Computed properties of Hf4SSe6Te (Cm)

The starting structure is that of HfSe2 (P-3m1), with 1/8 of the Se replaced by S and 1/8 of the Se replaced by Te in one ordered arrangement.

Structure relaxed by HSE06+D3 in the program VASP. Relaxed separately: r2SCAN+D3(BJ) (our DFT code), r2SCAN+D3(BJ)-ATM (our DFT code) and rVV10 (our DFT code).

Computing times, on virtual CPUs of a shared AMD EPYC server
Method | k-points | One run
HSE06+D3 (VASP) | 3×3×3 | not given
rVV10 (our DFT code) | 9×9×9 | 4.3 min on 6 CPUs
r2SCAN+D3(BJ) (our DFT code) | 9×9×9 | 5.9 min on 16 CPUs
r2SCAN+D3(BJ)-ATM (our DFT code) | 9×9×9 | 3.2 min on 16 CPUs
One run is the wall time to compute the 12-atom cell from scratch, at fixed geometry with those k-points, plus any analysis of its bands, orbitals and charges, which differs between methods. Semilocal runs correct the energies, forces and stresses of HSE06+D3 (VASP) for a coarse k-mesh, and a single run's time leaves them out.

Spin-orbit coupling is left out of the properties listed below, though the crystal holds Te. The formation energy's elemental references include the S8 molecule. HSE06+D3 (VASP): In tests on layered crystals, this functional mostly had a layer's own lattice within 1%, but put the layers 2 to 3% too far apart. The HSE06+D3 k-mesh is coarse, which can put its gap about 0.1 eV off.

Band gap (eV): HSE06+D3 gives 0.75, r2SCAN+D3(BJ) gives 0.45, r2SCAN+D3(BJ)-ATM gives 0.46, rVV10 gives 0.18
Formation energy (eV/atom): r2SCAN+D3(BJ) gives −1.518, r2SCAN+D3(BJ)-ATM gives −1.519, rVV10 gives −1.259
Volume per atom (Å³): HSE06+D3 gives 26.04, r2SCAN+D3(BJ) gives 25.80, r2SCAN+D3(BJ)-ATM gives 26.07, rVV10 gives 26.30

In HSE06+D3 the gap is indirect; the valence edge is mainly Te p and Se p.

The crystal is monoclinic (Cm). Its primitive cell in extended XYZ format, in Å:
12
Lattice="0 -3.7546 0 -7.1945 1.8773 -0.0226 -1.3118 1.8773 -11.573" pbc="T T T"
S -5.011 0 -7.4
Se -4.884 -1.877 -1.24
Se -0.933 -1.877 -1.655
Se -7.648 1.877 -9.93
Se -3.731 1.877 -10.36
Se -1.893 -1.877 -7.073
Se -6.61 1.877 -4.608
Te -3.149 0 -4.026
Hf -1.347 1.877 -11.569
Hf -2.83 0 -8.699
Hf -4.28 1.877 -5.884
Hf -5.78 0 -2.905